Relaxed structures: Hg7Se6Te

Hydrostatic pressure was applied to Hg7Se6Te. The atoms and the lattice relaxed at each pressure.

Hg7Se6Te (R3m), relaxed in BEEF-vdW (VASP):
{"group": "R3m", "cell": {"a": 4.528, "c": 77.659}, "sites": [["Hg", "3a", 0, 0, 0.0017], ["Hg", "3a", 0, 0, 0.142], ["Hg", "3a", 0, 0, 0.2884], ["Hg", "3a", 0, 0, 0.4285], ["Hg", "3a", 0, 0, 0.5691], ["Hg", "3a", 0, 0, 0.7151], ["Hg", "3a", 0, 0, 0.8554], ["Se", "3a", 0, 0, 0.0369], ["Se", "3a", 0, 0, 0.1774], ["Se", "3a", 0, 0, 0.3234], ["Se", "3a", 0, 0, 0.464], ["Se", "3a", 0, 0, 0.7505], ["Se", "3a", 0, 0, 0.8909], ["Te", "3a", 0, 0, 0.6067]]}

Hg7Se6Te (R3m), at 0.5 GPa, relaxed in r2SCAN (VASP):
{"group": "R3m", "cell": {"a": 4.404, "c": 75.516}, "sites": [["Hg", "3a", 0, 0, 0.0016], ["Hg", "3a", 0, 0, 0.142], ["Hg", "3a", 0, 0, 0.2884], ["Hg", "3a", 0, 0, 0.4285], ["Hg", "3a", 0, 0, 0.5692], ["Hg", "3a", 0, 0, 0.7151], ["Hg", "3a", 0, 0, 0.8554], ["Se", "3a", 0, 0, 0.037], ["Se", "3a", 0, 0, 0.1774], ["Se", "3a", 0, 0, 0.3234], ["Se", "3a", 0, 0, 0.464], ["Se", "3a", 0, 0, 0.7505], ["Se", "3a", 0, 0, 0.8909], ["Te", "3a", 0, 0, 0.6066]]}

Hg7Se6Te (R3m), at 0.5 GPa, relaxed in PBEsol (VASP):
{"group": "R3m", "cell": {"a": 4.369, "c": 74.964}, "sites": [["Hg", "3a", 0, 0, 0.1446], ["Hg", "3a", 0, 0, 0.2849], ["Hg", "3a", 0, 0, 0.4308], ["Hg", "3a", 0, 0, 0.5715], ["Hg", "3a", 0, 0, 0.7116], ["Hg", "3a", 0, 0, 0.858], ["Hg", "3a", 0, 0, 0.9984], ["Se", "3a", 0, 0, 0.1091], ["Se", "3a", 0, 0, 0.2495], ["Se", "3a", 0, 0, 0.536], ["Se", "3a", 0, 0, 0.6766], ["Se", "3a", 0, 0, 0.8226], ["Se", "3a", 0, 0, 0.963], ["Te", "3a", 0, 0, 0.3934]]}

Hg7Se6Te (R3m), at 0.5 GPa, relaxed in BEEF-vdW (VASP):
{"group": "R3m", "cell": {"a": 4.508, "c": 77.312}, "sites": [["Hg", "3a", 0, 0, 0.0017], ["Hg", "3a", 0, 0, 0.142], ["Hg", "3a", 0, 0, 0.2884], ["Hg", "3a", 0, 0, 0.4285], ["Hg", "3a", 0, 0, 0.5691], ["Hg", "3a", 0, 0, 0.7151], ["Hg", "3a", 0, 0, 0.8554], ["Se", "3a", 0, 0, 0.037], ["Se", "3a", 0, 0, 0.1774], ["Se", "3a", 0, 0, 0.3234], ["Se", "3a", 0, 0, 0.464], ["Se", "3a", 0, 0, 0.7505], ["Se", "3a", 0, 0, 0.8909], ["Te", "3a", 0, 0, 0.6067]]}

Hg7Se6Te (R3m), at 1 GPa, relaxed in r2SCAN (VASP):
{"group": "R3m", "cell": {"a": 4.39, "c": 75.275}, "sites": [["Hg", "3a", 0, 0, 0.0016], ["Hg", "3a", 0, 0, 0.142], ["Hg", "3a", 0, 0, 0.2884], ["Hg", "3a", 0, 0, 0.4285], ["Hg", "3a", 0, 0, 0.5691], ["Hg", "3a", 0, 0, 0.7151], ["Hg", "3a", 0, 0, 0.8554], ["Se", "3a", 0, 0, 0.037], ["Se", "3a", 0, 0, 0.1774], ["Se", "3a", 0, 0, 0.3235], ["Se", "3a", 0, 0, 0.464], ["Se", "3a", 0, 0, 0.7505], ["Se", "3a", 0, 0, 0.8909], ["Te", "3a", 0, 0, 0.6066]]}

Hg7Se6Te (R3m), at 1 GPa, relaxed in PBEsol (VASP):
{"group": "R3m", "cell": {"a": 4.355, "c": 74.731}, "sites": [["Hg", "3a", 0, 0, 0.1446], ["Hg", "3a", 0, 0, 0.2849], ["Hg", "3a", 0, 0, 0.4309], ["Hg", "3a", 0, 0, 0.5715], ["Hg", "3a", 0, 0, 0.7116], ["Hg", "3a", 0, 0, 0.858], ["Hg", "3a", 0, 0, 0.9984], ["Se", "3a", 0, 0, 0.1091], ["Se", "3a", 0, 0, 0.2495], ["Se", "3a", 0, 0, 0.536], ["Se", "3a", 0, 0, 0.6766], ["Se", "3a", 0, 0, 0.8226], ["Se", "3a", 0, 0, 0.963], ["Te", "3a", 0, 0, 0.3934]]}

Hg7Se6Te (R3m), at 1 GPa, relaxed in BEEF-vdW (VASP):
{"group": "R3m", "cell": {"a": 4.488, "c": 76.989}, "sites": [["Hg", "3a", 0, 0, 0.1446], ["Hg", "3a", 0, 0, 0.2849], ["Hg", "3a", 0, 0, 0.4309], ["Hg", "3a", 0, 0, 0.5715], ["Hg", "3a", 0, 0, 0.7116], ["Hg", "3a", 0, 0, 0.858], ["Hg", "3a", 0, 0, 0.9983], ["Se", "3a", 0, 0, 0.1091], ["Se", "3a", 0, 0, 0.2495], ["Se", "3a", 0, 0, 0.536], ["Se", "3a", 0, 0, 0.6766], ["Se", "3a", 0, 0, 0.8226], ["Se", "3a", 0, 0, 0.963], ["Te", "3a", 0, 0, 0.3934]]}

Hg7Se6Te (R3m), at 1.5 GPa, relaxed in r2SCAN (VASP):
{"group": "R3m", "cell": {"a": 4.376, "c": 75.044}, "sites": [["Hg", "3a", 0, 0, 0.1446], ["Hg", "3a", 0, 0, 0.2849], ["Hg", "3a", 0, 0, 0.4309], ["Hg", "3a", 0, 0, 0.5715], ["Hg", "3a", 0, 0, 0.7116], ["Hg", "3a", 0, 0, 0.8581], ["Hg", "3a", 0, 0, 0.9984], ["Se", "3a", 0, 0, 0.1091], ["Se", "3a", 0, 0, 0.2495], ["Se", "3a", 0, 0, 0.536], ["Se", "3a", 0, 0, 0.6765], ["Se", "3a", 0, 0, 0.8226], ["Se", "3a", 0, 0, 0.963], ["Te", "3a", 0, 0, 0.3934]]}

Hg7Se6Te (R3m), at 1.5 GPa, relaxed in PBEsol (VASP):
{"group": "R3m", "cell": {"a": 4.342, "c": 74.51}, "sites": [["Hg", "3a", 0, 0, 0.1446], ["Hg", "3a", 0, 0, 0.2849], ["Hg", "3a", 0, 0, 0.4309], ["Hg", "3a", 0, 0, 0.5715], ["Hg", "3a", 0, 0, 0.7116], ["Hg", "3a", 0, 0, 0.858], ["Hg", "3a", 0, 0, 0.9984], ["Se", "3a", 0, 0, 0.1091], ["Se", "3a", 0, 0, 0.2495], ["Se", "3a", 0, 0, 0.536], ["Se", "3a", 0, 0, 0.6765], ["Se", "3a", 0, 0, 0.8226], ["Se", "3a", 0, 0, 0.963], ["Te", "3a", 0, 0, 0.3934]]}

Hg7Se6Te (R3m), at 1.5 GPa, relaxed in BEEF-vdW (VASP):
{"group": "R3m", "cell": {"a": 4.47, "c": 76.687}, "sites": [["Hg", "3a", 0, 0, 0.0017], ["Hg", "3a", 0, 0, 0.1419], ["Hg", "3a", 0, 0, 0.2884], ["Hg", "3a", 0, 0, 0.4285], ["Hg", "3a", 0, 0, 0.5691], ["Hg", "3a", 0, 0, 0.7151], ["Hg", "3a", 0, 0, 0.8554], ["Se", "3a", 0, 0, 0.037], ["Se", "3a", 0, 0, 0.1774], ["Se", "3a", 0, 0, 0.3235], ["Se", "3a", 0, 0, 0.464], ["Se", "3a", 0, 0, 0.7505], ["Se", "3a", 0, 0, 0.8909], ["Te", "3a", 0, 0, 0.6066]]}
